Relaxed structures: Ba2Sr7

One point defect at a time was put into Ba2Sr7: Ba-on-Sr antisite (next to 6 Ba and 6 Sr); Sr-on-Ba antisite; H interstitial. The perfect cell has 27 atoms. Its lattice was held, and the atoms relaxed.

Ba2Sr7 (P-31m), relaxed in r2SCAN+D3(BJ):
{"group": "P-31m", "cell": {"a": 7.497, "c": 10.551}, "sites": [["Ba", "2c", "1/3", "2/3", 0], ["Sr", "1a", 0, 0, 0], ["Sr", "6k", 0, 0.3309, 0.3373]]}

A neutral Ba-on-Sr antisite (next to 6 Ba and 6 Sr) in Ba2Sr7 (P-31m), 27-atom cell, relaxed in r2SCAN:
{"group": "R-3m", "cell": {"a": 13.104, "c": 31.886}, "sites": [["Ba", "3a", 0, 0, 0], ["Ba", "18f", 0, 0.3345, 0], ["Sr", "6c", 0, 0, 0.3332], ["Sr", "18h", 0.1103, 0.2207, 0.554], ["Sr", "18h", 0.1104, 0.2207, 0.2208], ["Sr", "18h", 0.111, 0.5555, 0.5534]]}

A neutral Ba-on-Sr antisite (next to 6 Ba and 6 Sr) in Ba2Sr7 (P-31m), 27-atom cell, relaxed in PBEsol:
{"group": "R-3m", "cell": {"a": 12.697, "c": 30.983}, "sites": [["Ba", "3a", 0, 0, 0], ["Ba", "18f", 0, 0.3343, 0], ["Sr", "6c", 0, 0, 0.3329], ["Sr", "18h", 0.1103, 0.5552, 0.554], ["Sr", "18h", 0.1104, 0.2208, 0.5543], ["Sr", "18h", 0.1107, 0.2215, 0.2209]]}

A neutral Ba-on-Sr antisite (next to 6 Ba and 6 Sr) in Ba2Sr7 (P-31m), 27-atom cell, relaxed in r2SCAN+D3(BJ):
{"group": "R-3m", "cell": {"a": 12.986, "c": 31.654}, "sites": [["Ba", "3a", 0, 0, 0], ["Ba", "18f", 0, 0.3344, 0], ["Sr", "6c", 0, 0, 0.3332], ["Sr", "18h", 0.1104, 0.2207, 0.554], ["Sr", "18h", 0.1104, 0.2208, 0.2209], ["Sr", "18h", 0.111, 0.5555, 0.5534]]}

A neutral Sr-on-Ba antisite in Ba2Sr7 (P-31m), 27-atom cell, relaxed in r2SCAN:
{"group": "R32", "cell": {"a": 13.104, "c": 31.886}, "sites": [["Ba", "6c", 0, 0, 0.166], ["Ba", "9e", 0, 0.3316, 0.5], ["Sr", "3b", 0, 0, 0.5], ["Sr", "9e", 0, 0.6685, 0.5], ["Sr", "18f", 0.1095, 0.8881, 0.3881], ["Sr", "18f", 0.1101, 0.8871, 0.721], ["Sr", "18f", 0.1102, 0.5561, 0.7207]]}

A neutral Sr-on-Ba antisite in Ba2Sr7 (P-31m), 27-atom cell, relaxed in PBEsol:
{"group": "R32", "cell": {"a": 12.697, "c": 30.983}, "sites": [["Ba", "6c", 0, 0, 0.1661], ["Ba", "9e", 0, 0.3319, 0.5], ["Sr", "3b", 0, 0, 0.5], ["Sr", "9e", 0, 0.6683, 0.5], ["Sr", "18f", 0.1097, 0.8885, 0.3883], ["Sr", "18f", 0.1102, 0.5555, 0.721], ["Sr", "18f", 0.1105, 0.8882, 0.7213]]}

A neutral Sr-on-Ba antisite in Ba2Sr7 (P-31m), 27-atom cell, relaxed in r2SCAN+D3(BJ):
{"group": "R32", "cell": {"a": 12.986, "c": 31.654}, "sites": [["Ba", "6c", 0, 0, 0.166], ["Ba", "9e", 0, 0.3318, 0.5], ["Sr", "3b", 0, 0, 0.5], ["Sr", "9e", 0, 0.6685, 0.5], ["Sr", "18f", 0.1096, 0.8881, 0.3881], ["Sr", "18f", 0.1102, 0.8872, 0.721], ["Sr", "18f", 0.1102, 0.556, 0.7207]]}

A neutral H interstitial in Ba2Sr7 (P-31m), 27-atom cell, spin-polarized, relaxed in r2SCAN:
28
Lattice="-3.7828 -6.5519 10.6285 7.5655 0 10.6285 -3.7828 6.5519 10.6285" pbc="T T T"
Sr -1.203 -2.1 3.541
Sr -2.475 -4.296 7.022
Sr 1.297 -2.091 7.015
Sr -2.464 0.091 7.003
Ba 0.063 -4.285 10.606
Ba -3.777 -2.19 10.65
Ba 3.814 -2.119 10.606
Sr 0.039 0.088 10.603
Ba -3.742 2.283 10.605
Sr -4.99 -4.306 14.033
Sr -1.227 -6.482 14.169
Sr 2.577 -4.307 14.168
Sr -1.204 -2.088 14.162
Sr -5.004 0.08 14.16
Sr 2.545 0.077 14.162
Sr -1.209 2.25 14.16
Sr -2.495 -4.294 17.631
Sr -6.268 -2.092 17.635
Sr 1.301 -2.097 17.644
Sr -2.463 0.083 17.641
Sr 1.295 2.252 17.641
Sr 1.311 -6.478 17.65
Ba -3.754 -2.092 21.234
Sr 0.048 0.073 21.236
Sr 3.764 -6.363 21.287
Ba 0.138 -4.298 21.278
H 2.602 -4.351 22.182
Sr -1.215 -2.1 24.788

A neutral H interstitial in Ba2Sr7 (P-31m), 27-atom cell, spin-polarized, relaxed in PBEsol (doubtful):
28
Lattice="-3.6652 -6.3483 10.3277 7.3304 0 10.3277 -3.6652 6.3483 10.3277" pbc="T T T"
Sr -1.177 -2.044 3.45
Sr -2.403 -4.161 6.83
Sr 1.26 -2.031 6.818
Sr -2.393 0.091 6.801
Ba 0.069 -4.151 10.292
Ba -3.67 -2.131 10.34
Ba 3.691 -2.059 10.292
Sr 0.04 0.083 10.287
Ba -3.621 2.22 10.294
Sr -4.834 -4.173 13.637
Sr -1.176 -6.275 13.777
Sr 2.495 -4.17 13.773
Sr -1.164 -2.03 13.766
Sr -4.85 0.077 13.773
Sr 2.47 0.069 13.766
Sr -1.174 2.184 13.758
Sr -2.417 -4.155 17.128
Sr -6.075 -2.023 17.145
Sr -2.387 0.08 17.149
Sr 1.255 2.183 17.149
Sr 1.27 -6.272 17.158
Sr 1.263 -2.037 17.154
Ba -3.646 -2.027 20.622
Sr 0.045 0.073 20.622
Sr 3.645 -6.163 20.678
Ba 0.146 -4.16 20.667
H 2.52 -4.214 21.551
Sr -1.176 -2.034 24.1

A neutral H interstitial in Ba2Sr7 (P-31m), 27-atom cell, spin-polarized, relaxed in r2SCAN+D3(BJ):
28
Lattice="-3.7487 -6.493 10.5515 7.4974 0 10.5515 -3.7487 6.493 10.5515" pbc="T T T"
Sr -1.193 -2.082 3.515
Sr -2.453 -4.257 6.971
Sr 1.286 -2.073 6.965
Sr -2.443 0.091 6.952
Ba 0.063 -4.246 10.529
Ba 3.78 -2.1 10.529
Sr 0.039 0.087 10.526
Ba -3.709 2.264 10.528
Ba -3.739 -2.165 10.57
Sr -4.945 -4.266 13.937
Sr -1.215 -6.423 14.067
Sr 2.553 -4.268 14.065
Sr -1.193 -2.07 14.06
Sr -4.958 0.08 14.057
Sr 2.523 0.076 14.06
Sr -1.198 2.23 14.058
Sr 1.298 -6.42 17.522
Sr -2.472 -4.255 17.503
Sr -6.211 -2.073 17.507
Sr 1.289 -2.079 17.517
Sr -2.441 0.082 17.513
Sr 1.283 2.232 17.513
Sr 3.733 -6.31 21.13
Ba 0.13 -4.26 21.122
Ba -3.721 -2.072 21.08
Sr 0.048 0.072 21.082
H 2.579 -4.312 22.023
Sr -1.204 -2.082 24.608
